Relaxed structures: Pt2PdZn4

One point defect at a time was put into Pt2PdZn4: Pd vacancy; Zn-on-Pt antisite. The perfect cell has 28 atoms. Its lattice was held, and the atoms relaxed.

Pt2PdZn4 (I4/mmm), relaxed in PBEsol:
{"group": "I4/mmm", "cell": {"a": 6.135, "c": 5.668}, "sites": [["Pd", "2a", 0, 0, 0], ["Pt", "4c", 0, 0.5, 0], ["Zn", "8f", 0.25, 0.25, 0.25]]}

Pt2PdZn4 (I4/mmm), relaxed in r2SCAN+SOC:
{"group": "I4/mmm", "cell": {"a": 6.167, "c": 5.676}, "sites": [["Pd", "2a", 0, 0, 0], ["Pt", "4c", 0, 0.5, 0], ["Zn", "8f", 0.25, 0.25, 0.25]]}

A neutral Pd vacancy in Pt2PdZn4 (I4/mmm), 28-atom cell, relaxed in r2SCAN:
{"group": "I4/mmm", "cell": {"a": 8.715, "c": 11.384}, "sites": [["Pd", "2b", 0, 0, 0.5], ["Pd", "4d", 0, 0.5, 0.25], ["Pt", "8f", 0.25, 0.25, 0.25], ["Pt", "8h", 0.2494, 0.2494, 0.5], ["Zn", "16n", 0, 0.2462, 0.1209], ["Zn", "16n", 0, 0.2487, 0.3738]]}

A neutral Pd vacancy in Pt2PdZn4 (I4/mmm), 28-atom cell, relaxed in PBEsol:
{"group": "I4/mmm", "cell": {"a": 8.676, "c": 11.335}, "sites": [["Pd", "2b", 0, 0, 0.5], ["Pd", "4d", 0, 0.5, 0.25], ["Pt", "8f", 0.25, 0.25, 0.25], ["Pt", "8h", 0.2488, 0.2488, 0.5], ["Zn", "16n", 0, 0.2454, 0.1208], ["Zn", "16n", 0, 0.2488, 0.3737]]}

A neutral Pd vacancy in Pt2PdZn4 (I4/mmm), 28-atom cell, relaxed in r2SCAN+SOC:
{"group": "I4/mmm", "cell": {"a": 8.721, "c": 11.352}, "sites": [["Pd", "2b", 0, 0, 0.5], ["Pd", "4d", 0, 0.5, 0.25], ["Pt", "8f", 0.25, 0.25, 0.25], ["Pt", "8h", 0.2492, 0.2492, 0.5], ["Zn", "16n", 0, 0.2461, 0.1208], ["Zn", "16n", 0, 0.2488, 0.3738]]}

A neutral Zn-on-Pt antisite in Pt2PdZn4 (I4/mmm), 28-atom cell, relaxed in r2SCAN:
{"group": "Fmmm", "cell": {"a": 11.384, "b": 12.324, "c": 12.324}, "sites": [["Pd", "8e", 0.25, 0.25, 0], ["Pd", "8i", 0, 0, 0.2478], ["Pt", "4b", 0, 0, 0.5], ["Pt", "8c", 0, 0.25, 0.25], ["Pt", "8f", 0.25, 0.25, 0.25], ["Pt", "8g", 0.2395, 0, 0], ["Zn", "4a", 0, 0, 0], ["Zn", "32p", 0.1243, 0.1274, 0.126], ["Zn", "32p", 0.126, 0.1231, 0.3757]]}

A neutral Zn-on-Pt antisite in Pt2PdZn4 (I4/mmm), 28-atom cell, relaxed in PBEsol:
{"group": "Fmmm", "cell": {"a": 11.335, "b": 12.269, "c": 12.269}, "sites": [["Pd", "8e", 0.25, 0.25, 0], ["Pd", "8i", 0, 0, 0.2486], ["Pt", "4b", 0, 0, 0.5], ["Pt", "8c", 0, 0.25, 0.25], ["Pt", "8f", 0.25, 0.25, 0.25], ["Pt", "8g", 0.2406, 0, 0], ["Zn", "4a", 0, 0, 0], ["Zn", "32p", 0.1239, 0.1271, 0.1256], ["Zn", "32p", 0.1259, 0.1235, 0.3758]]}

A neutral Zn-on-Pt antisite in Pt2PdZn4 (I4/mmm), 28-atom cell, relaxed in r2SCAN+SOC:
{"group": "Fmmm", "cell": {"a": 11.352, "b": 12.333, "c": 12.333}, "sites": [["Pd", "8e", 0.25, 0.25, 0], ["Pd", "8i", 0, 0, 0.248], ["Pt", "4b", 0, 0, 0.5], ["Pt", "8c", 0, 0.25, 0.25], ["Pt", "8f", 0.25, 0.25, 0.25], ["Pt", "8g", 0.2396, 0, 0], ["Zn", "4a", 0, 0, 0], ["Zn", "32p", 0.1245, 0.1272, 0.1262], ["Zn", "32p", 0.126, 0.1232, 0.3758]]}
